Relaxed structures: YSi2

The amount of K in YSi2 was varied, by putting it in place of one Y atom in cells of 30 and 12 atoms. In each cell the atoms and the lattice relaxed.

YSi2 (I41/amd), relaxed in rev-vdW-DF2 (VASP):
{"group": "I4_1/amd", "origin": 2, "cell": {"a": 3.919, "c": 14.925}, "sites": [["Si", "8e", 0, 0.25, 0.2939], ["Y", "4a", 0, 0.25, 0.875]]}

K substituting for Y in YSi2 (I41/amd), 10% K, relaxed in r2SCAN (our DFT code):
{"group": "I-4", "cell": {"a": 9.079, "c": 14.166}, "sites": [["K", "2c", 0, 0.5, 0.25], ["Si", "4e", 0, 0, 0.0828], ["Si", "4f", 0, 0.5, 0.6661], ["Si", "8g", 0.0987, 0.8032, 0.334], ["Si", "8g", 0.0988, 0.2988, 0.5831], ["Si", "8g", 0.1025, 0.2972, 0.4177], ["Si", "8g", 0.1026, 0.8043, 0.1664], ["Y", "2b", 0, 0, 0.5], ["Y", "8g", 0.0971, 0.3019, 0.0019], ["Y", "8g", 0.1009, 0.7969, 0.7509]]}

K substituting for Y in YSi2 (I41/amd), 10% K, relaxed in PBEsol (our DFT code):
{"group": "I-4", "cell": {"a": 8.866, "c": 14.44}, "sites": [["K", "2c", 0, 0.5, 0.25], ["Si", "4e", 0, 0, 0.0815], ["Si", "4f", 0, 0.5, 0.6674], ["Si", "8g", 0.0985, 0.2993, 0.5813], ["Si", "8g", 0.0994, 0.8037, 0.333], ["Si", "8g", 0.102, 0.804, 0.1678], ["Si", "8g", 0.1021, 0.298, 0.4183], ["Y", "2b", 0, 0, 0.5], ["Y", "8g", 0.0979, 0.3008, 0.002], ["Y", "8g", 0.1013, 0.7971, 0.7506]]}

K substituting for Y in YSi2 (I41/amd), 10% K, relaxed in HSE06 (our DFT code):
{"group": "I-4", "cell": {"a": 8.912, "c": 14.547}, "sites": [["K", "2c", 0, 0.5, 0.25], ["Si", "4e", 0, 0, 0.0815], ["Si", "4f", 0, 0.5, 0.6669], ["Si", "8g", 0.0983, 0.2995, 0.5808], ["Si", "8g", 0.1001, 0.8037, 0.3335], ["Si", "8g", 0.1014, 0.8044, 0.1679], ["Si", "8g", 0.1023, 0.2979, 0.418], ["Y", "2b", 0, 0, 0.5], ["Y", "8g", 0.098, 0.3008, 0.0024], ["Y", "8g", 0.1011, 0.7967, 0.7507]]}

K substituting for Y in YSi2 (I41/amd), 10% K, relaxed in HSEsol (our DFT code):
{"group": "I-4", "cell": {"a": 8.833, "c": 14.481}, "sites": [["K", "2c", 0, 0.5, 0.25], ["Si", "4e", 0, 0, 0.0815], ["Si", "4f", 0, 0.5, 0.6672], ["Si", "8g", 0.0984, 0.2995, 0.5807], ["Si", "8g", 0.1001, 0.8034, 0.3333], ["Si", "8g", 0.1012, 0.804, 0.1679], ["Si", "8g", 0.102, 0.2982, 0.4182], ["Y", "2b", 0, 0, 0.5], ["Y", "8g", 0.0983, 0.3007, 0.0022], ["Y", "8g", 0.101, 0.7969, 0.7506]]}

K substituting for Y in YSi2 (I41/amd), 25% K, relaxed in r2SCAN (our DFT code):
{"group": "C222", "cell": {"a": 5.999, "b": 13.404, "c": 5.997}, "sites": [["K", "2c", 0, 0.5, 0.5], ["Si", "4g", 0, 0.4132, 0], ["Si", "4h", 0, 0.0872, 0.5], ["Si", "8l", 0.2482, 0.1656, 0.7537], ["Y", "2a", 0, 0, 0], ["Y", "4k", 0.25, 0.25, 0.2548]]}

K substituting for Y in YSi2 (I41/amd), 25% K, relaxed in PBEsol (our DFT code):
{"group": "C222", "cell": {"a": 5.901, "b": 13.445, "c": 5.896}, "sites": [["K", "2c", 0, 0.5, 0.5], ["Si", "4g", 0, 0.4137, 0], ["Si", "4h", 0, 0.0866, 0.5], ["Si", "8l", 0.2484, 0.1657, 0.7528], ["Y", "2a", 0, 0, 0], ["Y", "4k", 0.25, 0.25, 0.2536]]}

K substituting for Y in YSi2 (I41/amd), 25% K, relaxed in rev-vdW-DF2 (VASP):
{"group": "C222", "cell": {"a": 5.963, "b": 13.46, "c": 5.955}, "sites": [["K", "2c", 0, 0.5, 0.5], ["Si", "4g", 0, 0.4134, 0], ["Si", "4h", 0, 0.0869, 0.5], ["Si", "8l", 0.2484, 0.1656, 0.7532], ["Y", "2a", 0, 0, 0], ["Y", "4k", 0.25, 0.25, 0.2539]]}

K substituting for Y in YSi2 (I41/amd), 25% K, relaxed in HSE06 (our DFT code):
{"group": "C222", "cell": {"a": 5.991, "b": 13.353, "c": 5.994}, "sites": [["K", "2c", 0, 0.5, 0.5], ["Si", "4g", 0, 0.4131, 0], ["Si", "4h", 0, 0.0872, 0.5], ["Si", "8l", 0.2487, 0.1654, 0.7532], ["Y", "2a", 0, 0, 0], ["Y", "4k", 0.25, 0.25, 0.2543]]}

K substituting for Y in YSi2 (I41/amd), 25% K, relaxed in HSEsol (our DFT code):
{"group": "C222", "cell": {"a": 5.921, "b": 13.332, "c": 5.921}, "sites": [["K", "2c", 0, 0.5, 0.5], ["Si", "4g", 0, 0.4134, 0], ["Si", "4h", 0, 0.0868, 0.5], ["Si", "8l", 0.2492, 0.1656, 0.7525], ["Y", "2a", 0, 0, 0], ["Y", "4k", 0.25, 0.25, 0.254]]}
